Relaxed structures: Cd5Ga3

Biaxial strain was applied to Cd5Ga3 in the (010) plane. Positive strain is tensile. The atoms and the rest of the lattice relaxed, so that the only stress is the imposed one.

Cd5Ga3 (Pmmm), relaxed in PBEsol (VASP):
{"group": "Pmmm", "cell": {"a": 2.981, "b": 4.158, "c": 12.985}, "sites": [["Cd", "1a", 0, 0, 0], ["Cd", "2t", 0.5, 0.5, 0.1308], ["Cd", "2t", 0.5, 0.5, 0.3765], ["Ga", "1c", 0, 0, 0.5], ["Ga", "2q", 0, 0, 0.2569]]}

Cd5Ga3 (Pmmm), +1% biaxial strain in the (010) plane, relaxed in PBEsol (VASP):
{"group": "Pmmm", "cell": {"a": 3.01, "b": 4.121, "c": 13.12}, "sites": [["Cd", "1a", 0, 0, 0], ["Cd", "2t", 0.5, 0.5, 0.1316], ["Cd", "2t", 0.5, 0.5, 0.3767], ["Ga", "1c", 0, 0, 0.5], ["Ga", "2q", 0, 0, 0.2571]]}

Cd5Ga3 (Pmmm), +2% biaxial strain in the (010) plane, relaxed in PBEsol (VASP):
{"group": "Pmmm", "cell": {"a": 3.04, "b": 4.078, "c": 13.249}, "sites": [["Cd", "1a", 0, 0, 0], ["Cd", "2t", 0.5, 0.5, 0.1321], ["Cd", "2t", 0.5, 0.5, 0.3767], ["Ga", "1c", 0, 0, 0.5], ["Ga", "2q", 0, 0, 0.2569]]}

Cd5Ga3 (Pmmm), +3% biaxial strain in the (010) plane, relaxed in PBEsol (VASP):
{"group": "Pmmm", "cell": {"a": 3.07, "b": 4.026, "c": 13.379}, "sites": [["Cd", "1a", 0, 0, 0], ["Cd", "2t", 0.5, 0.5, 0.133], ["Cd", "2t", 0.5, 0.5, 0.3769], ["Ga", "1c", 0, 0, 0.5], ["Ga", "2q", 0, 0, 0.2568]]}

Cd5Ga3 (Pmmm), +3% biaxial strain in the (010) plane, other dimensions held, relaxed in PBEsol (VASP):
{"group": "Pmmm", "cell": {"a": 3.07, "b": 4.157, "c": 13.379}, "sites": [["Cd", "1a", 0, 0, 0], ["Cd", "2t", 0.5, 0.5, 0.132], ["Cd", "2t", 0.5, 0.5, 0.3767], ["Ga", "1c", 0, 0, 0.5], ["Ga", "2q", 0, 0, 0.2574]]}
